Ga3Al2N4As (Cm)

Ga3Al2N4As was derived from Ga3Al2N4P (Cm; itself made from GaN by substitution) by replacing P by As.

The geometry is from PBEsol (VASP, 520 eV cutoff) under symmetry constraints. Values from the machine-learned potential SevenNet-0 follow a separate relaxation.

Computing times, on virtual CPUs of a shared Intel Xeon server
Method | k-points | One run
PBEsol (VASP) | 11×11×11 | 2.5 min on 8 CPUs
r2SCAN (VASP) | 11×11×11 | 5.4 min on 8 CPUs
SevenNet-0 | n/a | under 1 s on 1 CPU
One run is the wall time to compute the 10-atom cell from scratch, at fixed geometry with those k-points, plus any analysis of its bands, orbitals and charges, which differs between methods.

The density of states is a broadened average over interpolated bands, and can be 20% or more from the value at the Fermi level itself.

The crystal is monoclinic (Cm). Its primitive cell in JSON:
{"lattice_angstrom": [[0.0, -3.31, 0.0], [-5.4724, 1.655, 0.0505], [-1.4273, 1.655, -6.9899]], "species": ["N", "N", "N", "N", "Al", "Al", "As", "Ga", "Ga", "Ga"], "fractional": [[0.6112, 0.5389, 0.6834], [0.1872, 0.3397, 0.0347], [0.8183, 0.1703, 0.4663], [0.3829, 0.9539, 0.812], [0.2039, 0.598, 0.8097], [0.409, 0.2237, 0.5943], [0.9985, 0.7497, 0.2473], [0.9852, 0.0216, 0.9489], [0.6372, 0.8133, 0.4611], [0.7666, 0.3408, 0.1924]]}

Formation energy (eV/atom): PBEsol gives −0.710, SevenNet-0 gives −0.576
Volume per atom (Å³): PBEsol gives 12.68, SevenNet-0 gives 13.23
Bulk modulus (GPa): SevenNet-0 gives 121
Density of states at E_F (states/eV per atom): PBEsol gives 0.05

It has no band gap in PBEsol.

At 0 K, SevenNet-0 finds no imaginary vibration in a supercell of 80 atoms.